Relaxed structures: PdCoOSe

Films of PdCoOSe with (11-20) faces were cut to different thicknesses. Each has the bulk's composition, and bare surfaces. Indices refer to the conventional cell of the ordered crystal (R3m). The in-plane lattice was held at the bulk's, and all atoms relaxed.

PdCoOSe (R3m), relaxed in PBE (VASP):
{"group": "R3m", "cell": {"a": 3.172, "c": 19.952}, "sites": [["Co", "3a", 0, 0, 0.4899], ["O", "3a", 0, 0, 0.1101], ["Pd", "3a", 0, 0, 0.0098], ["Se", "3a", 0, 0, 0.8902]]}

The (11-20) surface of PdCoOSe (R3m), 4.8 Å film, relaxed in PBE (VASP):
12
Lattice="6.8981 0 0 -1.4583 5.2965 0 0 0 16.1719" pbc="T T F"
Se 4.087 1.97 6.276
O 1.327 3.369 6.726
Pd -0.551 2.641 6.779
Co 1.708 5.158 6.778
Pd 0.215 0.14 8.086
O 2.129 0.712 8.086
Co 2.59 2.613 8.086
Se 3.486 4.686 8.086
Pd -0.551 2.641 9.393
O 1.327 3.369 9.446
Co 1.708 5.158 9.394
Se 4.087 1.97 9.896

The (11-20) surface of PdCoOSe (R3m), 7.9 Å film, relaxed in PBE (VASP):
20
Lattice="6.8981 0 0 -1.4583 5.2965 0 0 0 19.3438" pbc="T T F"
Se 4.001 1.923 6.249
Co 1.521 5.139 6.845
Pd -0.633 2.586 6.937
O 1.215 3.342 6.851
Co 2.597 2.619 8.032
Se 3.439 4.733 7.981
Pd 0.228 0.122 8.203
O 2.177 0.662 8.262
Se 4.188 2.124 9.672
Pd -0.413 2.717 9.672
O 1.562 3.266 9.672
Co 1.998 5.255 9.672
Pd 0.228 0.122 11.141
O 2.177 0.662 11.082
Co 2.597 2.619 11.312
Se 3.439 4.733 11.363
Pd -0.633 2.586 12.407
O 1.215 3.342 12.493
Co 1.521 5.139 12.499
Se 4.001 1.923 13.095

The (11-20) surface of PdCoOSe (R3m), 9.5 Å film, relaxed in PBE (VASP):
24
Lattice="6.8981 0 0 -1.4583 5.2965 0 0 0 20.9298" pbc="T T F"
Se 4.44 1.459 5.881
O 1.201 2.856 6.825
Se 3.544 4.639 7.194
Co 2.913 2.352 7.314
Pd 6.043 2.585 7.363
Co 1.358 4.169 7.987
Pd 0.186 0.113 8.131
O 2.213 0.654 8.224
Se 4.107 2.558 9.446
Co 3.237 0.482 9.867
O 1.297 3.976 9.893
Pd -0.621 3.288 10.004
Pd 0.108 0.64 10.925
O 2.027 1.327 11.037
Co 2.508 3.13 11.063
Se 3.378 5.206 11.484
O 1.484 3.302 12.706
Pd -0.544 2.761 12.799
Co 2.087 1.52 12.943
Co 2.183 5 13.616
Pd 5.313 5.233 13.567
Se 4.273 1.991 13.735
O 1.93 0.208 14.105
Se 3.711 4.107 15.049
